Relaxed structures: YZr3N4

One point defect at a time was put into YZr3N4: N vacancy (next to 2 Y and 4 Zr); N vacancy (next to 1 Y and 5 Zr). The perfect cell has 32 atoms. Its lattice was held, and the atoms relaxed.

YZr3N4 (Cmmm), relaxed in r2SCAN:
{"group": "Cmmm", "cell": {"a": 6.593, "b": 9.302, "c": 3.282}, "sites": [["N", "4h", 0.238, 0.5, 0.5], ["N", "4i", 0, 0.2554, 0], ["Y", "2a", 0, 0, 0], ["Zr", "2b", 0, 0.5, 0], ["Zr", "4f", 0.25, 0.25, 0.5]]}

YZr3N4 (Cmmm), relaxed in PBEsol:
{"group": "Cmmm", "cell": {"a": 6.544, "b": 9.23, "c": 3.256}, "sites": [["N", "4h", 0.2382, 0.5, 0.5], ["N", "4i", 0, 0.2553, 0], ["Y", "2a", 0, 0, 0], ["Zr", "2b", 0, 0.5, 0], ["Zr", "4f", 0.25, 0.25, 0.5]]}

YZr3N4 (Cmmm), relaxed in r2SCAN+SOC:
{"group": "Cmmm", "cell": {"a": 6.593, "b": 9.302, "c": 3.282}, "sites": [["N", "4h", 0.238, 0.5, 0.5], ["N", "4i", 0, 0.2554, 0], ["Y", "2a", 0, 0, 0], ["Zr", "2b", 0, 0.5, 0], ["Zr", "4f", 0.25, 0.25, 0.5]]}

A neutral N vacancy (next to 2 Y and 4 Zr) in YZr3N4 (Cmmm), 32-atom cell, relaxed in r2SCAN:
{"group": "Imm2", "cell": {"a": 9.302, "b": 13.126, "c": 6.593}, "sites": [["N", "2a", 0, 0, 0.2612], ["N", "2b", 0, 0.5, 0.2603], ["N", "2b", 0, 0.5, 0.7371], ["N", "4d", 0, 0.2494, 0.7385], ["N", "4d", 0, 0.2496, 0.2608], ["N", "8e", 0.2437, 0.3744, 0.5003], ["N", "8e", 0.2456, 0.125, 0.5008], ["Y", "4d", 0, 0.1259, 0.0034], ["Y", "4d", 0, 0.3745, 0.9978], ["Zr", "4c", 0.238, 0.5, 0.2532], ["Zr", "4c", 0.2434, 0, 0.2531], ["Zr", "4d", 0, 0.1273, 0.4941], ["Zr", "4d", 0, 0.3749, 0.501], ["Zr", "8e", 0.2482, 0.251, 0.7487]]}

A neutral N vacancy (next to 2 Y and 4 Zr) in YZr3N4 (Cmmm), 32-atom cell, relaxed in PBEsol:
{"group": "Imm2", "cell": {"a": 9.23, "b": 13.026, "c": 6.544}, "sites": [["N", "2a", 0, 0, 0.2615], ["N", "2b", 0, 0.5, 0.2599], ["N", "2b", 0, 0.5, 0.7376], ["N", "4d", 0, 0.2491, 0.7386], ["N", "4d", 0, 0.2491, 0.2604], ["N", "8e", 0.2442, 0.3748, 0.5001], ["N", "8e", 0.245, 0.1246, 0.5011], ["Y", "4d", 0, 0.1261, 0.0037], ["Y", "4d", 0, 0.3744, 0.9978], ["Zr", "4c", 0.2373, 0.5, 0.2533], ["Zr", "4c", 0.2445, 0, 0.2528], ["Zr", "4d", 0, 0.128, 0.4936], ["Zr", "4d", 0, 0.3748, 0.501], ["Zr", "8e", 0.2481, 0.2507, 0.7488]]}

A neutral N vacancy (next to 2 Y and 4 Zr) in YZr3N4 (Cmmm), 32-atom cell, relaxed in r2SCAN+SOC:
{"group": "Imm2", "cell": {"a": 9.302, "b": 13.126, "c": 6.593}, "sites": [["N", "2a", 0, 0, 0.2612], ["N", "2b", 0, 0.5, 0.2603], ["N", "2b", 0, 0.5, 0.7371], ["N", "4d", 0, 0.2494, 0.7385], ["N", "4d", 0, 0.2496, 0.2607], ["N", "8e", 0.2437, 0.3744, 0.5003], ["N", "8e", 0.2456, 0.125, 0.5008], ["Y", "4d", 0, 0.1259, 0.0034], ["Y", "4d", 0, 0.3745, 0.9978], ["Zr", "4c", 0.238, 0.5, 0.2532], ["Zr", "4c", 0.2434, 0, 0.2531], ["Zr", "4d", 0, 0.1273, 0.4942], ["Zr", "4d", 0, 0.3749, 0.501], ["Zr", "8e", 0.2482, 0.251, 0.7487]]}

A neutral N vacancy (next to 1 Y and 5 Zr) in YZr3N4 (Cmmm), 32-atom cell, relaxed in r2SCAN:
{"group": "Imm2", "cell": {"a": 6.593, "b": 13.126, "c": 9.302}, "sites": [["N", "2a", 0, 0, 0.2557], ["N", "2a", 0, 0, 0.7452], ["N", "2b", 0, 0.5, 0.2549], ["N", "4d", 0, 0.2503, 0.7445], ["N", "4d", 0, 0.2521, 0.2548], ["N", "8e", 0.2372, 0.1251, 0.5012], ["N", "8e", 0.2382, 0.375, 0.4993], ["Y", "2a", 0, 0, 0.0037], ["Y", "2b", 0, 0.5, 0.0035], ["Y", "4d", 0, 0.2502, 0.9978], ["Zr", "2a", 0, 0, 0.4962], ["Zr", "2b", 0, 0.5, 0.4938], ["Zr", "4d", 0, 0.2497, 0.502], ["Zr", "8e", 0.2401, 0.1293, 0.2506], ["Zr", "8e", 0.249, 0.1258, 0.7499]]}

A neutral N vacancy (next to 1 Y and 5 Zr) in YZr3N4 (Cmmm), 32-atom cell, relaxed in PBEsol:
{"group": "Imm2", "cell": {"a": 6.544, "b": 13.026, "c": 9.23}, "sites": [["N", "2a", 0, 0, 0.2553], ["N", "2a", 0, 0, 0.7451], ["N", "2b", 0, 0.5, 0.2546], ["N", "4d", 0, 0.2509, 0.7448], ["N", "4d", 0, 0.2515, 0.2547], ["N", "8e", 0.2377, 0.125, 0.5004], ["N", "8e", 0.2381, 0.3753, 0.5001], ["Y", "2a", 0, 0, 0.0032], ["Y", "2b", 0, 0.5, 0.0041], ["Y", "4d", 0, 0.2502, 0.9978], ["Zr", "2a", 0, 0, 0.4966], ["Zr", "2b", 0, 0.5, 0.4927], ["Zr", "4d", 0, 0.2501, 0.5022], ["Zr", "8e", 0.2396, 0.1297, 0.2508], ["Zr", "8e", 0.2489, 0.1257, 0.7498]]}

A neutral N vacancy (next to 1 Y and 5 Zr) in YZr3N4 (Cmmm), 32-atom cell, relaxed in r2SCAN+SOC:
{"group": "Imm2", "cell": {"a": 6.593, "b": 13.126, "c": 9.302}, "sites": [["N", "2a", 0, 0, 0.2557], ["N", "2a", 0, 0, 0.7452], ["N", "2b", 0, 0.5, 0.2549], ["N", "4d", 0, 0.2503, 0.7445], ["N", "4d", 0, 0.2521, 0.2548], ["N", "8e", 0.2372, 0.1251, 0.5012], ["N", "8e", 0.2382, 0.375, 0.4993], ["Y", "2a", 0, 0, 0.0037], ["Y", "2b", 0, 0.5, 0.0035], ["Y", "4d", 0, 0.2502, 0.9978], ["Zr", "2a", 0, 0, 0.4962], ["Zr", "2b", 0, 0.5, 0.4938], ["Zr", "4d", 0, 0.2497, 0.502], ["Zr", "8e", 0.2401, 0.1292, 0.2506], ["Zr", "8e", 0.249, 0.1258, 0.75]]}
